Trigonal CoAl7 from first principles

The starting structure is that of Al (Fm-3m), with 1/8 of the Al replaced by Co in one ordered arrangement. Under PBEsol, the cell relaxed in another spin state than its last run found. The relaxed state has a net moment of 0.5 μB per cell, against 0.0, and lies 0.019 eV per cell lower. The last PBEsol run on this cell left a force of 0.06 eV/Å, so it isn't at rest in the electronic state that this run found.

How was it computed?
We optimised the atoms and lattice with plane-wave PBEsol in Quantum ESPRESSO, keeping the symmetry. We then ran r2SCAN (VASP) on the result.

Computing times, on virtual CPUs of a shared Intel Xeon server
Method | k-points | One run
PBEsol (Quantum ESPRESSO) | 16×16×16 | 10 min on 16 CPUs
r2SCAN (VASP) | 16×16×16 | not given
One run is the wall time to compute the 8-atom cell from scratch, at fixed geometry with those k-points, plus any analysis of its bands, orbitals and charges, which differs between methods.

The density of states is a broadened average over interpolated bands, and can be 20% or more from the value at the Fermi level itself. The spins were started parallel.

What does the calculation predict?
Property | PBEsol | r2SCAN
Formation energy (eV/atom) | −0.074 | n/a
Spin moment per atom (μB) | 0.00 | 0.10
Volume per atom (Å³) | 15.07 | n/a
Density of states within 0.4 eV of E_F (states/eV per atom) | 0.49 | 0.40

It has no band gap in PBEsol, and the states at the Fermi level are mainly Co d and Al p. In VASP, PBEsol gives a spin moment per atom of 0.06 μB.

What is known of its stability?
In PBEsol an antiparallel order lies 4 meV per Co atom lower.

Where are the atoms?
The crystal is trigonal, R-3m (No. 166, hexagonal axes), with a = 2.812 Å, c = 52.799 Å. Its sites are Al 6c (0, 0, 0.3675), 6c (0, 0, 0.2549), 6c (0, 0, 0.1223), 3b (0, 0, 1/2); Co 3a (0, 0, 0).